Relaxed structures: Ni2GeSi

Biaxial strain was applied to Ni2GeSi in the (001) plane. Positive strain is tensile. Indices refer to the conventional cell of the ordered crystal (Pmmn). On the tetragonal axes of the simpler crystal in which Si and Ge aren't told apart, (001) is of the type {001}. The atoms and the rest of the lattice relaxed, so that the only stress is the imposed one.

Ni2GeSi (P4/nmm), -3% biaxial strain in the (001) plane, relaxed in PBEsol (VASP):
{"group": "Pmmn", "origin": 2, "cell": {"a": 3.076, "b": 3.097, "c": 9.774}, "sites": [["Ge", "2a", 0.25, 0.25, 0.0864], ["Ni", "2a", 0.25, 0.25, 0.3374], ["Ni", "2a", 0.25, 0.25, 0.816], ["Si", "2a", 0.25, 0.25, 0.5767]]}

Ni2GeSi (P4/nmm), -3% biaxial strain in the (001) plane, relaxed in r2SCAN (VASP):
{"group": "Pmmn", "origin": 2, "cell": {"a": 3.073, "b": 3.136, "c": 9.716}, "sites": [["Ge", "2a", 0.25, 0.25, 0.0859], ["Ni", "2a", 0.25, 0.25, 0.3373], ["Ni", "2a", 0.25, 0.25, 0.8171], ["Si", "2a", 0.25, 0.25, 0.5766]]}

Ni2GeSi (P4/nmm), -1.5% biaxial strain in the (001) plane, relaxed in PBEsol (VASP):
{"group": "Pmmn", "origin": 2, "cell": {"a": 3.124, "b": 3.145, "c": 9.643}, "sites": [["Ge", "2a", 0.25, 0.25, 0.0857], ["Ni", "2a", 0.25, 0.25, 0.3366], ["Ni", "2a", 0.25, 0.25, 0.8177], ["Si", "2a", 0.25, 0.25, 0.5773]]}

Ni2GeSi (P4/nmm), -1.5% biaxial strain in the (001) plane, relaxed in r2SCAN (VASP):
{"group": "Pmmn", "origin": 2, "cell": {"a": 3.121, "b": 3.185, "c": 9.592}, "sites": [["Ge", "2a", 0.25, 0.25, 0.0853], ["Ni", "2a", 0.25, 0.25, 0.3366], ["Ni", "2a", 0.25, 0.25, 0.8185], ["Si", "2a", 0.25, 0.25, 0.5772]]}

Ni2GeSi (P4/nmm), +1.5% biaxial strain in the (001) plane, relaxed in PBEsol (VASP):
{"group": "Pmmn", "origin": 2, "cell": {"a": 3.219, "b": 3.241, "c": 9.44}, "sites": [["Ge", "2a", 0.25, 0.25, 0.0845], ["Ni", "2a", 0.25, 0.25, 0.3354], ["Ni", "2a", 0.25, 0.25, 0.8196], ["Si", "2a", 0.25, 0.25, 0.578]]}

Ni2GeSi (P4/nmm), +1.5% biaxial strain in the (001) plane, relaxed in r2SCAN (VASP):
{"group": "Pmmn", "origin": 2, "cell": {"a": 3.216, "b": 3.282, "c": 9.399}, "sites": [["Ge", "2a", 0.25, 0.25, 0.0843], ["Ni", "2a", 0.25, 0.25, 0.3354], ["Ni", "2a", 0.25, 0.25, 0.8202], ["Si", "2a", 0.25, 0.25, 0.5778]]}

Ni2GeSi (P4/nmm), +3% biaxial strain in the (001) plane, relaxed in PBEsol (VASP):
{"group": "Pmmn", "origin": 2, "cell": {"a": 3.266, "b": 3.288, "c": 9.341}, "sites": [["Ge", "2a", 0.25, 0.25, 0.0838], ["Ni", "2a", 0.25, 0.25, 0.3345], ["Ni", "2a", 0.25, 0.25, 0.8205], ["Si", "2a", 0.25, 0.25, 0.5781]]}

Ni2GeSi (P4/nmm), +3% biaxial strain in the (001) plane, relaxed in r2SCAN (VASP):
{"group": "Pmmn", "origin": 2, "cell": {"a": 3.263, "b": 3.33, "c": 9.308}, "sites": [["Ge", "2a", 0.25, 0.25, 0.0837], ["Ni", "2a", 0.25, 0.25, 0.3346], ["Ni", "2a", 0.25, 0.25, 0.8208], ["Si", "2a", 0.25, 0.25, 0.5779]]}

Ni2GeSi (P4/nmm), +3% biaxial strain in the (001) plane, other dimensions held, relaxed in PBEsol (VASP):
{"group": "Pmmn", "origin": 2, "cell": {"a": 3.266, "b": 3.288, "c": 9.536}, "sites": [["Ge", "2a", 0.25, 0.25, 0.0855], ["Ni", "2a", 0.25, 0.25, 0.3366], ["Ni", "2a", 0.25, 0.25, 0.8199], ["Si", "2a", 0.25, 0.25, 0.5786]]}

Ni2GeSi (P4/nmm), +3% biaxial strain in the (001) plane, other dimensions held, relaxed in r2SCAN (VASP):
{"group": "Pmmn", "origin": 2, "cell": {"a": 3.263, "b": 3.33, "c": 9.491}, "sites": [["Ge", "2a", 0.25, 0.25, 0.0852], ["Ni", "2a", 0.25, 0.25, 0.3366], ["Ni", "2a", 0.25, 0.25, 0.8206], ["Si", "2a", 0.25, 0.25, 0.5784]]}
